Relaxed structures: Al3B5N8

In Al3B5N8, every B atom was replaced by P or Ga. Each began in the structure of Al3B5N8, and the atoms and the lattice relaxed within its symmetry.

Al3B5N8 (Pmm2), unstable to distortion according to a learned potential, relaxed in rev-vdW-DF2 (VASP):
{"group": "Pmm2", "cell": {"a": 2.704, "b": 6.264, "c": 9.694}, "sites": [["Al", "1a", 0, 0, 0.475], ["Al", "1c", 0.5, 0, 0.757], ["Al", "1d", 0.5, 0.5, 0.9302], ["B", "1a", 0, 0, 0.0095], ["B", "1b", 0, 0.5, 0.1988], ["B", "1b", 0, 0.5, 0.6599], ["B", "1c", 0.5, 0, 0.2247], ["B", "1d", 0.5, 0.5, 0.4279], ["N", "1a", 0, 0, 0.1543], ["N", "1a", 0, 0, 0.6518], ["N", "1b", 0, 0.5, 0.353], ["N", "1b", 0, 0.5, 0.8111], ["N", "1c", 0.5, 0, 0.3677], ["N", "1c", 0.5, 0, 0.9401], ["N", "1d", 0.5, 0.5, 0.1239], ["N", "1d", 0.5, 0.5, 0.5817]]}

Al3B5N8 (Pmm2), unstable to distortion according to a learned potential, relaxed in LDA (SIESTA):
{"group": "Pmm2", "cell": {"a": 2.689, "b": 5.924, "c": 9.638}, "sites": [["Al", "1a", 0, 0, 0.4772], ["Al", "1c", 0.5, 0, 0.7582], ["Al", "1d", 0.5, 0.5, 0.9292], ["B", "1a", 0, 0, 0.0108], ["B", "1b", 0, 0.5, 0.1964], ["B", "1b", 0, 0.5, 0.6578], ["B", "1c", 0.5, 0, 0.2265], ["B", "1d", 0.5, 0.5, 0.4254], ["N", "1a", 0, 0, 0.1565], ["N", "1a", 0, 0, 0.6536], ["N", "1b", 0, 0.5, 0.3511], ["N", "1b", 0, 0.5, 0.8103], ["N", "1c", 0.5, 0, 0.3706], ["N", "1c", 0.5, 0, 0.9413], ["N", "1d", 0.5, 0.5, 0.1218], ["N", "1d", 0.5, 0.5, 0.58]]}

Al3P5N8 (Pmm2), unstable to distortion according to a learned potential, relaxed in LDA (SIESTA):
{"group": "Pmm2", "cell": {"a": 3.408, "b": 5.648, "c": 9.401}, "sites": [["Al", "1a", 0, 0, 0.5913], ["Al", "1c", 0.5, 0, 0.8667], ["Al", "1d", 0.5, 0.5, 0.7961], ["N", "1a", 0, 0, 0.2841], ["N", "1a", 0, 0, 0.7868], ["N", "1b", 0, 0.5, 0.2418], ["N", "1b", 0, 0.5, 0.7156], ["N", "1c", 0.5, 0, 0.0622], ["N", "1c", 0.5, 0, 0.5128], ["N", "1d", 0.5, 0.5, 0.4825], ["N", "1d", 0.5, 0.5, 0.9924], ["P", "1a", 0, 0, 0.1025], ["P", "1b", 0, 0.5, 0.0562], ["P", "1b", 0, 0.5, 0.5376], ["P", "1c", 0.5, 0, 0.338], ["P", "1d", 0.5, 0.5, 0.3002]]}

Al3Ga5N8 (Pmm2), unstable to distortion according to a learned potential, relaxed in rev-vdW-DF2 (VASP):
{"group": "Pmm2", "cell": {"a": 3.193, "b": 5.954, "c": 11.049}, "sites": [["Al", "1a", 0, 0, 0.5014], ["Al", "1c", 0.5, 0, 0.746], ["Al", "1d", 0.5, 0.5, 0.9161], ["Ga", "1a", 0, 0, 0.9979], ["Ga", "1b", 0, 0.5, 0.1646], ["Ga", "1b", 0, 0.5, 0.6703], ["Ga", "1c", 0.5, 0, 0.2528], ["Ga", "1d", 0.5, 0.5, 0.4172], ["N", "1a", 0, 0, 0.1665], ["N", "1a", 0, 0, 0.6663], ["N", "1b", 0, 0.5, 0.3328], ["N", "1b", 0, 0.5, 0.8381], ["N", "1c", 0.5, 0, 0.4216], ["N", "1c", 0.5, 0, 0.9109], ["N", "1d", 0.5, 0.5, 0.0793], ["N", "1d", 0.5, 0.5, 0.585]]}

Al3Ga5N8 (Pmm2), unstable to distortion according to a learned potential, relaxed in LDA (SIESTA):
{"group": "Pmm2", "cell": {"a": 3.175, "b": 5.513, "c": 10.97}, "sites": [["Al", "1a", 0, 0, 0.5007], ["Al", "1c", 0.5, 0, 0.7454], ["Al", "1d", 0.5, 0.5, 0.9164], ["Ga", "1a", 0, 0, 0.9973], ["Ga", "1b", 0, 0.5, 0.1651], ["Ga", "1b", 0, 0.5, 0.6707], ["Ga", "1c", 0.5, 0, 0.2521], ["Ga", "1d", 0.5, 0.5, 0.4178], ["N", "1a", 0, 0, 0.1661], ["N", "1a", 0, 0, 0.6658], ["N", "1b", 0, 0.5, 0.3335], ["N", "1b", 0, 0.5, 0.8386], ["N", "1c", 0.5, 0, 0.4209], ["N", "1c", 0.5, 0, 0.9107], ["N", "1d", 0.5, 0.5, 0.0798], ["N", "1d", 0.5, 0.5, 0.5858]]}
